Relaxed structures: W2N

Biaxial strain was applied to W2N in the (0001) plane. Positive strain is tensile. The atoms and the rest of the lattice relaxed, so that the only stress is the imposed one.

W2N (P-31m), -2% biaxial strain in the (0001) plane, relaxed in PBE (VASP):
{"group": "P-31m", "cell": {"a": 5.077, "c": 4.988}, "sites": [["N", "1a", 0, 0, 0], ["N", "2d", "1/3", "2/3", 0.5], ["W", "6k", 0, 0.3286, 0.7555]]}

W2N (P-31m), -1% biaxial strain in the (0001) plane, relaxed in PBE (VASP):
{"group": "P-31m", "cell": {"a": 5.129, "c": 4.898}, "sites": [["N", "1a", 0, 0, 0], ["N", "2d", "1/3", "2/3", 0.5], ["W", "6k", 0, 0.3263, 0.7524]]}

W2N (P-31m), +1% biaxial strain in the (0001) plane, relaxed in PBE (VASP):
{"group": "P-31m", "cell": {"a": 5.233, "c": 4.768}, "sites": [["N", "1a", 0, 0, 0], ["N", "2d", "1/3", "2/3", 0.5], ["W", "6k", 0, 0.324, 0.7495]]}

W2N (P-31m), +2% biaxial strain in the (0001) plane, relaxed in PBE (VASP):
{"group": "P-31m", "cell": {"a": 5.285, "c": 4.714}, "sites": [["N", "1a", 0, 0, 0], ["N", "2d", "1/3", "2/3", 0.5], ["W", "6k", 0, 0.3236, 0.749]]}

W2N (P-31m), +2% biaxial strain in the (0001) plane, other dimensions held, relaxed in PBE (VASP):
{"group": "P-31m", "cell": {"a": 5.285, "c": 4.831}, "sites": [["N", "1a", 0, 0, 0], ["N", "2d", "1/3", "2/3", 0.5], ["W", "6k", 0, 0.3225, 0.7485]]}
